Hexagonal MoTaS3Se from first principles

MoTaS3Se was modelled from MoReS3Se (P-6m2; itself made from MoS2 by substitution) by replacing Re by Ta.

Structure relaxed by PBE+D3(BJ) in the program VASP.

Computing times, on virtual CPUs of a shared server
Method | k-points | One run
PBE+D3(BJ) (VASP) | 11×11×1 | 4.9 min on 2 CPUs
SCAN (VASP) | 11×11×1 | 17 min on 2 CPUs
One run is the wall time to compute the 12-atom cell from scratch, at fixed geometry with those k-points, plus any analysis of its bands, orbitals and charges, which differs between methods.

The density of states is a broadened average over interpolated bands, and can be 20% or more from the value at the Fermi level itself. The orbitals' densities at the program's own Fermi level add up to more than the PBE+D3(BJ) density of states. Two such values in three are over 10% too low, and some by half. The formation energy's elemental references include the S8 molecule. A review of the runs doubts the density of states, as the average over energy may be far from the value at the Fermi level itself, and can even change the other way.

{"space_group": "P-6m2 (No. 187)", "abc_angstrom": [3.257, 3.257, 24.399], "angles": [90, 90, 120], "sites": [["S", "2h", 0.3333, 0.6667, 0.0627], ["S", "2i", 0.6667, 0.3333, 0.3196], ["S", "2h", 0.3333, 0.6667, 0.4373], ["Se", "2i", 0.6667, 0.3333, 0.1835], ["Mo", "1e", 0.6667, 0.3333, 0], ["Mo", "1f", 0.6667, 0.3333, 0.5], ["Ta", "2h", 0.3333, 0.6667, 0.2558]]}

Property | PBE+D3(BJ)
Formation energy (eV/atom) | −0.962
Volume per atom (Å³) | 18.67
Density of states within 0.4 eV of E_F (states/eV per atom) | 0.34

It has no band gap in PBE+D3(BJ), and the states at the Fermi level are mainly Ta d.